Relaxed structures: Pd2TlSe3

In Pd2TlSe3, one Tl atom in 6 was replaced by Ge, Cd or Pb. All runs used one cell of 36 atoms, in which the atoms and the lattice relaxed.

Pd2TlSe3 (P-3m1), relaxed in r2SCAN (VASP) (doubtful: two programs disagree under PBEsol):
{"group": "P-3m1", "cell": {"a": 7.412, "c": 5.978}, "sites": [["Pd", "1a", 0, 0, 0], ["Pd", "3e", 0, 0.5, 0], ["Se", "6i", 0.1694, 0.3387, 0.2142], ["Tl", "2d", "1/3", "2/3", 0.6438]]}

Pd2TlSe3 (started in P-3m1), relaxed in PBEsol (VASP) (doubtful: it relaxed to a cell whose proportions differ from the given one's by over 8%):
{"group": "P-3", "cell": {"a": 7.44, "c": 5.46}, "sites": [["Pd", "1a", 0, 0, 0], ["Pd", "3e", 0, 0.5, 0], ["Se", "6g", 0.1688, 0.8307, 0.2292], ["Tl", "2d", "1/3", "2/3", 0.6429]]}

Pd2TlSe3 (P-3m1), relaxed in BEEF-vdW (VASP):
{"group": "P-3m1", "cell": {"a": 7.531, "c": 6.267}, "sites": [["Pd", "1a", 0, 0, 0], ["Pd", "3e", 0, 0.5, 0], ["Se", "6i", 0.1694, 0.3389, 0.7938], ["Tl", "2d", "1/3", "2/3", 0.3574]]}

Ge substituting for Tl in Pd2TlSe3 (P-3m1), 1 in 6, relaxed in r2SCAN (VASP):
{"group": "R3", "cell": {"a": 12.858, "c": 17.677}, "sites": [["Ge", "3a", 0, 0, 0.2541], ["Pd", "9b", 0.0004, 0.8335, 0.9996], ["Pd", "9b", 0.0008, 0.8338, 0.3285], ["Pd", "9b", 0.0018, 0.3344, 0.6656], ["Pd", "9b", 0.1666, 0.6678, 0.3335], ["Se", "9b", 0.0001, 0.5038, 0.261], ["Se", "9b", 0.001, 0.165, 0.7387], ["Se", "9b", 0.0023, 0.5039, 0.5916], ["Se", "9b", 0.1621, 0.0002, 0.0727], ["Se", "9b", 0.1641, 0.0006, 0.4032], ["Se", "9b", 0.167, 0.8309, 0.2586], ["Tl", "3a", 0, 0, 0.5483], ["Tl", "3a", 0, 0, 0.8808], ["Tl", "9b", 0.0043, 0.6693, 0.7858]]}

Ge substituting for Tl in Pd2TlSe3 (P-3m1), 1 in 6, relaxed in PBEsol (VASP) (doubtful: it relaxed to a cell whose proportions differ from the given one's by over 8%):
{"group": "R3", "cell": {"a": 12.897, "c": 16.004}, "sites": [["Ge", "3a", 0, 0, 0.2283], ["Pd", "9b", 0, 0.3309, 0.0013], ["Pd", "9b", 0.0005, 0.8345, 0.0033], ["Pd", "9b", 0.001, 0.8373, 0.3246], ["Pd", "9b", 0.1669, 0.6683, 0.3334], ["Se", "9b", 0.0016, 0.1656, 0.7444], ["Se", "9b", 0.0041, 0.5044, 0.5874], ["Se", "9b", 0.1598, 0, 0.0842], ["Se", "9b", 0.1629, 0.0009, 0.4067], ["Se", "9b", 0.1641, 0.8287, 0.5911], ["Se", "9b", 0.1667, 0.3358, 0.253], ["Tl", "3a", 0, 0, 0.548], ["Tl", "3a", 0, 0, 0.8829], ["Tl", "9b", 0.001, 0.6713, 0.451]]}

Ge substituting for Tl in Pd2TlSe3 (P-3m1), 1 in 6, relaxed in BEEF-vdW (VASP):
{"group": "R3", "cell": {"a": 13.065, "c": 18.503}, "sites": [["Ge", "3a", 0, 0, 0.9233], ["Pd", "9b", 0.0005, 0.8337, 0.6664], ["Pd", "9b", 0.0006, 0.8334, 0.9948], ["Pd", "9b", 0.0018, 0.3344, 0.3322], ["Pd", "9b", 0.1666, 0.6677, 0], ["Se", "9b", 0.001, 0.1649, 0.4026], ["Se", "9b", 0.0028, 0.5038, 0.2608], ["Se", "9b", 0.1623, 0.0003, 0.7369], ["Se", "9b", 0.1629, 0.8294, 0.2636], ["Se", "9b", 0.1638, 0.0005, 0.067], ["Se", "9b", 0.167, 0.8306, 0.9276], ["Tl", "3a", 0, 0, 0.2141], ["Tl", "3a", 0, 0, 0.5468], ["Tl", "9b", 0.0051, 0.6697, 0.4534]]}

Cd substituting for Tl in Pd2TlSe3 (P-3m1), 1 in 6, relaxed in r2SCAN (VASP):
{"group": "R3", "cell": {"a": 12.892, "c": 17.128}, "sites": [["Cd", "3a", 0, 0, 0.8751], ["Pd", "9b", 0.0001, 0.3322, 0.6678], ["Pd", "9b", 0.0006, 0.8353, 0.6714], ["Pd", "9b", 0.1635, 0.1633, 0.9927], ["Pd", "9b", 0.1651, 0.667, 0], ["Se", "9b", 0.0003, 0.1616, 0.0693], ["Se", "9b", 0.0052, 0.5047, 0.2594], ["Se", "9b", 0.1594, 0.0004, 0.7487], ["Se", "9b", 0.1641, 0.0001, 0.4069], ["Se", "9b", 0.1652, 0.8305, 0.9232], ["Se", "9b", 0.1655, 0.828, 0.2619], ["Tl", "3a", 0, 0, 0.2142], ["Tl", "3a", 0, 0, 0.5486], ["Tl", "9b", 0, 0.6712, 0.1196]]}

Cd substituting for Tl in Pd2TlSe3 (P-3m1), 1 in 6, relaxed in PBEsol (VASP):
{"group": "R3", "cell": {"a": 12.878, "c": 16.03}, "sites": [["Cd", "3a", 0, 0, 0.8784], ["Pd", "9b", 0.0003, 0.3318, 0.6679], ["Pd", "9b", 0.0003, 0.8343, 0.6683], ["Pd", "9b", 0.0005, 0.8361, 0.9957], ["Pd", "9b", 0.1661, 0.6673, 0.0003], ["Se", "9b", 0, 0.1588, 0.7499], ["Se", "9b", 0.0005, 0.1653, 0.4114], ["Se", "9b", 0.0018, 0.5029, 0.2549], ["Se", "9b", 0.1632, 0.0005, 0.0754], ["Se", "9b", 0.1651, 0.83, 0.2565], ["Se", "9b", 0.1656, 0.8316, 0.9206], ["Tl", "3a", 0, 0, 0.2146], ["Tl", "3a", 0, 0, 0.548], ["Tl", "9b", 0.003, 0.6671, 0.7854]]}

Cd substituting for Tl in Pd2TlSe3 (P-3m1), 1 in 6, relaxed in BEEF-vdW (VASP):
{"group": "R3", "cell": {"a": 13.1, "c": 17.827}, "sites": [["Cd", "3a", 0, 0, 0.8739], ["Pd", "9b", 0, 0.3318, 0.6678], ["Pd", "9b", 0.0007, 0.8358, 0.6725], ["Pd", "9b", 0.1635, 0.1632, 0.9915], ["Pd", "9b", 0.1652, 0.667, 0.9999], ["Se", "9b", 0.0002, 0.1613, 0.0662], ["Se", "9b", 0.0067, 0.5055, 0.2616], ["Se", "9b", 0.1605, 0.0004, 0.7473], ["Se", "9b", 0.1641, 0.0001, 0.4046], ["Se", "9b", 0.1656, 0.8272, 0.2647], ["Se", "9b", 0.1662, 0.8308, 0.9253], ["Tl", "3a", 0, 0, 0.2134], ["Tl", "3a", 0, 0, 0.5482], ["Tl", "9b", 0.0008, 0.6728, 0.12]]}

Pb substituting for Tl in Pd2TlSe3 (P-3m1), 1 in 6, relaxed in r2SCAN (VASP) (doubtful: two programs disagree under PBEsol):
{"group": "R3", "cell": {"a": 12.878, "c": 17.627}, "sites": [["Pb", "3a", 0, 0, 0.8861], ["Pd", "9b", 0.0002, 0.8331, 0.6683], ["Pd", "9b", 0.0004, 0.8333, 0.9968], ["Pd", "9b", 0.0008, 0.3338, 0.3337], ["Pd", "9b", 0.1664, 0.6674, 0], ["Se", "9b", 0.0008, 0.164, 0.4055], ["Se", "9b", 0.002, 0.5039, 0.26], ["Se", "9b", 0.1614, 0.0001, 0.7416], ["Se", "9b", 0.1628, 0.0003, 0.0702], ["Se", "9b", 0.1633, 0.8291, 0.2619], ["Se", "9b", 0.166, 0.8314, 0.9261], ["Tl", "3a", 0, 0, 0.2148], ["Tl", "3a", 0, 0, 0.5492], ["Tl", "9b", 0.0023, 0.668, 0.1192]]}

Pb substituting for Tl in Pd2TlSe3 (P-3m1), 1 in 6, relaxed in PBEsol (VASP) (doubtful: two programs disagree under PBEsol):
{"group": "R3", "cell": {"a": 12.898, "c": 16.412}, "sites": [["Pb", "3a", 0, 0, 0.8851], ["Pd", "9b", 0.0002, 0.3334, 0.3338], ["Pd", "9b", 0.0005, 0.832, 0.9983], ["Pd", "9b", 0.1662, 0.6669, 0.3339], ["Pd", "9b", 0.1668, 0.667, 0.0001], ["Se", "9b", 0.0004, 0.1624, 0.7441], ["Se", "9b", 0.0006, 0.1645, 0.4096], ["Se", "9b", 0.0013, 0.5031, 0.2565], ["Se", "9b", 0.1632, 0.0002, 0.0745], ["Se", "9b", 0.1639, 0.8305, 0.2577], ["Se", "9b", 0.1662, 0.8312, 0.923], ["Tl", "3a", 0, 0, 0.2148], ["Tl", "3a", 0, 0, 0.5489], ["Tl", "9b", 0.0017, 0.6671, 0.119]]}

Pb substituting for Tl in Pd2TlSe3 (P-3m1), 1 in 6, relaxed in BEEF-vdW (VASP):
{"group": "R3", "cell": {"a": 13.088, "c": 18.303}, "sites": [["Pb", "3a", 0, 0, 0.887], ["Pd", "9b", 0.0004, 0.8333, 0.6688], ["Pd", "9b", 0.0005, 0.834, 0.996], ["Pd", "9b", 0.0011, 0.3341, 0.3338], ["Pd", "9b", 0.1664, 0.6677, 0.9997], ["Se", "9b", 0.0012, 0.1641, 0.4031], ["Se", "9b", 0.0024, 0.5038, 0.262], ["Se", "9b", 0.1616, 0.0003, 0.7402], ["Se", "9b", 0.1628, 0.0004, 0.0679], ["Se", "9b", 0.1635, 0.8287, 0.2642], ["Se", "9b", 0.1666, 0.8323, 0.9278], ["Tl", "3a", 0, 0, 0.2139], ["Tl", "3a", 0, 0, 0.5486], ["Tl", "9b", 0.0026, 0.6684, 0.1199]]}
